Relaxed structures: MnTiO3

In MnTiO3, one Mn atom in 8 was replaced by Cr, Fe or Ag. All runs used one cell of 40 atoms, in which the atoms and the lattice relaxed.

MnTiO3 (R3c), spin-polarized, relaxed in PBEsol (Quantum ESPRESSO):
{"group": "R3c", "cell": {"a": 5.101, "c": 13.809}, "sites": [["Mn", "6a", 0, 0, 0.2837], ["O", "18b", 0.0447, 0.3451, 0.0616], ["Ti", "6a", 0, 0, 0.498]]}

Cr substituting for Mn in MnTiO3 (R3c), 1 in 8, spin-polarized, relaxed in PBEsol (Quantum ESPRESSO):
{"group": "R3", "cell": {"a": 10.155, "c": 13.833}, "sites": [["Cr", "3a", 0, 0, 0.7974], ["Mn", "3a", 0, 0, 0.2833], ["Mn", "9b", 0.0023, 0.5015, 0.2845], ["Mn", "9b", 0.1658, 0.335, 0.1172], ["O", "9b", 0.0023, 0.8275, 0.7315], ["O", "9b", 0.0037, 0.1895, 0.2287], ["O", "9b", 0.0069, 0.688, 0.2289], ["O", "9b", 0.0088, 0.3184, 0.7272], ["O", "9b", 0.0121, 0.1548, 0.8922], ["O", "9b", 0.0169, 0.8548, 0.3943], ["O", "9b", 0.1729, 0.0217, 0.56], ["O", "9b", 0.1743, 0.1535, 0.0619], ["Ti", "3a", 0, 0, 0.4961], ["Ti", "3a", 0, 0, 0.9992], ["Ti", "9b", 0.0002, 0.5013, 0.4955], ["Ti", "9b", 0.167, 0.8319, 0.3298]]}

Fe substituting for Mn in MnTiO3 (R3c), 1 in 8, spin-polarized, relaxed in PBEsol (Quantum ESPRESSO):
{"group": "R3", "cell": {"a": 10.176, "c": 13.799}, "sites": [["Fe", "3a", 0, 0, 0.7941], ["Mn", "3a", 0, 0, 0.2832], ["Mn", "9b", 0.0011, 0.5011, 0.7835], ["Mn", "9b", 0.0033, 0.5016, 0.2855], ["O", "9b", 0.005, 0.6869, 0.2287], ["O", "9b", 0.0058, 0.3177, 0.7275], ["O", "9b", 0.0062, 0.8221, 0.7284], ["O", "9b", 0.0066, 0.189, 0.2277], ["O", "9b", 0.0126, 0.1615, 0.8949], ["O", "9b", 0.0162, 0.8548, 0.3945], ["O", "9b", 0.1732, 0.0228, 0.5608], ["O", "9b", 0.1737, 0.1506, 0.0609], ["Ti", "3a", 0, 0, 0.4973], ["Ti", "3a", 0, 0, 0.9945], ["Ti", "9b", 0.0002, 0.5004, 0.4971], ["Ti", "9b", 0.1671, 0.8328, 0.3312]]}

Ag substituting for Mn in MnTiO3 (R3c), 1 in 8, spin-polarized, relaxed in PBEsol (Quantum ESPRESSO):
{"group": "R3", "cell": {"a": 10.235, "c": 13.829}, "sites": [["Ag", "3a", 0, 0, 0.7592], ["Mn", "3a", 0, 0, 0.2834], ["Mn", "9b", 0.0015, 0.5029, 0.7833], ["Mn", "9b", 0.166, 0.8302, 0.6215], ["O", "9b", 0.0029, 0.3148, 0.7296], ["O", "9b", 0.0029, 0.6873, 0.227], ["O", "9b", 0.008, 0.1886, 0.2276], ["O", "9b", 0.0125, 0.7979, 0.7233], ["O", "9b", 0.0128, 0.1678, 0.9012], ["O", "9b", 0.0143, 0.8567, 0.3953], ["O", "9b", 0.1692, 0.1461, 0.0621], ["O", "9b", 0.1716, 0.0197, 0.5638], ["Ti", "3a", 0, 0, 0.5003], ["Ti", "3a", 0, 0, 0.9955], ["Ti", "9b", 0.0034, 0.4985, 0.4989], ["Ti", "9b", 0.0051, 0.5028, 0.997]]}
